Crystal record: LaLi5F8 (I-4m2)

LaLi5F8 was modelled from LaAg5F8 (I-4m2) by replacing Ag by Li.

How was it computed?
Structure relaxed by HSE06 in a DFT program. Also run on that structure: r2SCAN+rVV10+SOC. Relaxed separately: r2SCAN and the machine-learned potential PET-MAD-S 1.6.

Computing times, on virtual CPUs of a shared Intel Xeon server
Method | k-points | One run
HSE06 | 3×3×3 | 1.9 min on 1 CPU
r2SCAN | 5×5×5 | 78 s on 1 CPU
r2SCAN+rVV10+SOC | 5×5×5 | 3.2 min on 1 CPU
r2SCANh+SOC | 3×3×3 | 5.4 min on 8 CPUs
PET-MAD-S 1.6 | n/a | under 1 s on 1 CPU
One run is the wall time to compute the 14-atom cell from scratch, at fixed geometry with those k-points, plus any analysis of its bands, orbitals and charges, which differs between methods. Semilocal runs correct the energies, forces and stresses of HSE06 and r2SCANh+SOC for a coarse k-mesh, and a single run's time leaves them out.

The HSE06 k-mesh is coarse, which can put its gap about 0.05 eV off.

Where are the atoms?
The crystal is tetragonal (I-4m2). Its primitive cell in extended XYZ format, in Å:
14
Lattice="-3.455 3.455 3.2631 3.455 -3.455 3.2631 3.455 3.455 -3.2631" pbc="T T T"
F 2.198 3.455 -0.971
F 3.455 2.198 0.971
F 1.257 0 2.292
F 0 1.257 4.234
F 1.426 3.455 2.784
F 0 4.881 0.479
F -1.426 3.455 2.784
F 0 2.029 0.479
Li 0 0 0
Li 1.937 3.455 0.979
Li 3.455 1.937 -0.979
Li 1.518 0 4.242
Li 0 1.518 2.284
La 3.455 0 1.632

La has 8 F at 2.29 to 2.55 Å.

What is known of its stability?
At 0 K, HSE06 finds it unstable, with imaginary vibration at the zone centre (down to 42i cm⁻¹).

What does the calculation predict?
Property | Method and value
Band gap (eV) | HSE06 gives 9.56, r2SCAN gives 7.71, r2SCAN+rVV10+SOC gives 7.59
Formation energy (eV/atom) | HSE06 gives −3.335, r2SCAN gives −3.436, PET-MAD-S 1.6 gives −3.448
Volume per atom (Å³) | HSE06 gives 11.13, r2SCAN gives 10.99, PET-MAD-S 1.6 gives 10.96
Harmonic-mean hole mass (m_e) | r2SCAN gives 3.91
Highest TO phonon at Γ (cm⁻¹) | HSE06 gives 544, r2SCAN gives 550, PET-MAD-S 1.6 gives 546